Relaxed structures: VPd3

In VPd3, every Pd atom was replaced by Ni, Cu, Ag or Au. Each began in the structure of VPd3, and the atoms and the lattice relaxed within its symmetry.

VPd3 (Pm-3m), spin-polarized, relaxed in optB88-vdW (VASP):
{"group": "Pm-3m", "cell": {"a": 3.892}, "sites": [["Pd", "3c", 0, 0.5, 0.5], ["V", "1a", 0, 0, 0]]}

VPd3 (Pm-3m), spin-polarized, relaxed in MS1 (VASP):
{"group": "Pm-3m", "cell": {"a": 3.862}, "sites": [["Pd", "3c", 0, 0.5, 0.5], ["V", "1a", 0, 0, 0]]}

VNi3 (Pm-3m), spin-polarized, relaxed in r2SCAN+rVV10 (our DFT code):
{"group": "Pm-3m", "cell": {"a": 3.519}, "sites": [["Ni", "3c", 0, 0.5, 0.5], ["V", "1a", 0, 0, 0]]}

VNi3 (Pm-3m), spin-polarized, relaxed in MS1 (VASP):
{"group": "Pm-3m", "cell": {"a": 3.526}, "sites": [["Ni", "3c", 0, 0.5, 0.5], ["V", "1a", 0, 0, 0]]}

VNi3 (Pm-3m), spin-polarized, relaxed in HSE06 (our DFT code):
{"group": "Pm-3m", "cell": {"a": 3.538}, "sites": [["Ni", "3c", 0, 0.5, 0.5], ["V", "1a", 0, 0, 0]]}

VCu3 (Pm-3m), spin-polarized, relaxed in r2SCAN+rVV10 (our DFT code):
{"group": "Pm-3m", "cell": {"a": 3.677}, "sites": [["Cu", "3c", 0, 0.5, 0.5], ["V", "1a", 0, 0, 0]]}

VCu3 (Pm-3m), spin-polarized, relaxed in MS1 (VASP):
{"group": "Pm-3m", "cell": {"a": 3.685}, "sites": [["Cu", "3c", 0, 0.5, 0.5], ["V", "1a", 0, 0, 0]]}

VAg3 (Pm-3m), spin-polarized, relaxed in MS1 (VASP):
{"group": "Pm-3m", "cell": {"a": 4.093}, "sites": [["Ag", "3c", 0, 0.5, 0.5], ["V", "1a", 0, 0, 0]]}

VAg3 (Pm-3m), spin-polarized, relaxed in HSE06 (our DFT code):
{"group": "Pm-3m", "cell": {"a": 4.144}, "sites": [["Ag", "3c", 0, 0.5, 0.5], ["V", "1a", 0, 0, 0]]}

VAu3 (Pm-3m), spin-polarized, relaxed in optB88-vdW (VASP):
{"group": "Pm-3m", "cell": {"a": 4.119}, "sites": [["Au", "3c", 0, 0.5, 0.5], ["V", "1a", 0, 0, 0]]}

VAu3 (Pm-3m), spin-polarized, relaxed in MS1 (VASP):
{"group": "Pm-3m", "cell": {"a": 4.066}, "sites": [["Au", "3c", 0, 0.5, 0.5], ["V", "1a", 0, 0, 0]]}

VAg3 (Pm-3m), held on the lattice of VPd3, spin-polarized, relaxed in r2SCAN (our DFT code):
{"group": "Pm-3m", "cell": {"a": 3.877}, "sites": [["Ag", "3c", 0, 0.5, 0.5], ["V", "1a", 0, 0, 0]]}

VAg3 (Pm-3m), held on the lattice of VPd3, spin-polarized, relaxed in PBEsol (our DFT code):
{"group": "Pm-3m", "cell": {"a": 3.838}, "sites": [["Ag", "3c", 0, 0.5, 0.5], ["V", "1a", 0, 0, 0]]}

VAg3 (Pm-3m), held on the lattice of VPd3, spin-polarized, relaxed in r2SCAN+rVV10 (our DFT code):
{"group": "Pm-3m", "cell": {"a": 3.861}, "sites": [["Ag", "3c", 0, 0.5, 0.5], ["V", "1a", 0, 0, 0]]}

VAg3 (Pm-3m), held on the lattice of VPd3, spin-polarized, relaxed in MS1 (VASP):
{"group": "Pm-3m", "cell": {"a": 3.862}, "sites": [["Ag", "3c", 0, 0.5, 0.5], ["V", "1a", 0, 0, 0]]}

VAg3 (Pm-3m), held on the lattice of VPd3, spin-polarized, relaxed in HSE06 (our DFT code):
{"group": "Pm-3m", "cell": {"a": 3.911}, "sites": [["Ag", "3c", 0, 0.5, 0.5], ["V", "1a", 0, 0, 0]]}
